Crystal record: MoRhNi (P63/mmc)

This crystal was derived from TaRhNi (P63/mmc) by replacing Ta by Mo.

Structure relaxed by PBEsol in our DFT code. Also run on that structure: LDA+SOC (VASP). Relaxed separately: the hybrid HSE06 (our DFT code) and the machine-learned potential PET-OMat-S.

Computing times, on virtual CPUs of a shared AMD EPYC server
Method | k-points | One run
PBEsol (our DFT code) | 10×10×7 | 37 s on 1 CPU
LDA+SOC (VASP) | 10×10×7 | not given
TASK (VASP) | 10×10×7 | not given
r2SCAN (VASP) | 10×10×7 | not given
HSE06 (our DFT code) | 8×8×6 | 39 s on 8 CPUs
PET-OMat-S | n/a | under 1 s on 1 CPU
One run is the wall time to compute the 6-atom cell from scratch, at fixed geometry with those k-points, plus any analysis of its bands, orbitals and charges, which differs between methods.

A machine-learned potential finds that this structure, once disturbed, distorts and gains at least 99 meV per atom. HSE06 tends to make a metal's bands too wide and its moments too large, so a GGA is often nearer to measurement. The density of states is a broadened average over interpolated bands, and can be 20% or more from the value at the Fermi level itself. The spins were started parallel, and another order may lie lower.

The crystal is hexagonal (P63/mmc). Its primitive cell in POSCAR format:
MoRhNi
1.0
4.1756 0 0
-2.0878 3.6162 0
0 0 5.2242
Ni Rh Mo
2 2 2
Direct
0.3333 0.6667 0.75
0.6667 0.3333 0.25
0 0 0
0 0 0.5
0.3333 0.6667 0.25
0.6667 0.3333 0.75

Property | Method and value
Formation energy (eV/atom) | PBEsol gives 0.060, PET-OMat-S gives 0.053
Spin moment per atom (μB) | PBEsol gives 0.20, HSE06 gives 0.52, LDA+SOC gives 0.00
Volume per atom (Å³) | PBEsol gives 13.15, PET-OMat-S gives 13.52
Bulk modulus (GPa) | PBEsol gives 269, PET-OMat-S gives 240
Density of states at E_F (states/eV per atom) | PBEsol gives 1.63, HSE06 gives 0.53, LDA+SOC gives 1.77
Shear modulus (GPa) | PBEsol gives 43, PET-OMat-S gives 38
Debye temperature from elasticity (K) | PBEsol gives 287, PET-OMat-S gives 270

It has no band gap in PBEsol, and the states at the Fermi level are mainly Mo d and Rh d. It has none in HSE06 either.

At 0 K, PBEsol finds it unstable, with imaginary vibration at the zone centre (down to 56i cm⁻¹), though r2SCAN in the program VASP finds no imaginary vibration at the zone centre. In PBEsol it is unstable against its elements.